WHf2S4Se2 (P3m1)

This crystal was modelled from WV2S4Se2 (P3m1) by replacing V by Nb, then replacing Nb by Hf.

How was it computed?
We optimised the atoms and lattice with plane-wave r2SCAN+D3(BJ) in VASP, keeping the symmetry. We then ran the hybrid HSE06+D3(BJ) (VASP) on the result. For comparison we relaxed it with rev-vdW-DF2 (VASP).

Computing times, on virtual CPUs of a shared Intel Xeon server
Method | k-points | One run
r2SCAN+D3(BJ) (VASP) | 12×12×2 | not given
r2SCAN+D3(BJ) (GPAW) | 12×12×2 | 2.8 min on 8 CPUs
rev-vdW-DF2 (VASP) | 12×12×2 | not given
r2SCAN (VASP) | 12×12×2 | not given
mBEEF (VASP) | 12×12×2 | not given
HSE06+D3(BJ) (VASP) | 12×12×2 | not given
One run is the wall time to compute the 9-atom cell from scratch, at fixed geometry with those k-points, plus any analysis of its bands, orbitals and charges, which differs between methods. HSE06+D3(BJ) (VASP) takes its exact exchange from every second k-point along each axis.

A machine-learned potential finds that this structure, once disturbed, distorts and gains at least 11 meV per atom. The formation energy's elemental references include the S8 molecule. HSE06+D3(BJ) tends to make a metal's bands too wide and its moments too large, so a GGA is often nearer to measurement. The density of states is a broadened average over interpolated bands, and can be 20% or more from the value at the Fermi level itself.

Where are the atoms?
The crystal is trigonal (P3m1). Its primitive cell in extended XYZ format, in Å:
9
Lattice="1.7221 -2.9828 0 1.7221 2.9828 0 0 0 19.342" pbc="T T T"
S 0 0 4.591
S 0 0 7.727
S 1.722 0.994 1.502
S 1.722 0.994 17.706
Hf 0 0 19.277
Hf 1.722 0.994 6.153
Se 1.722 0.994 10.829
Se 1.722 0.994 14.058
W 0 0 12.443

What does the calculation predict?
Property | r2SCAN+D3(BJ) | HSE06+D3(BJ) | rev-vdW-DF2
Formation energy (eV/atom) | −1.272 | n/a | −1.164
Volume per atom (Å³) | 22.08 | n/a | 21.96
Density of states at E_F (states/eV per atom) | 0.20 | 0.13 | 0.22

It has no band gap in r2SCAN+D3(BJ). It has none in HSE06+D3(BJ) either.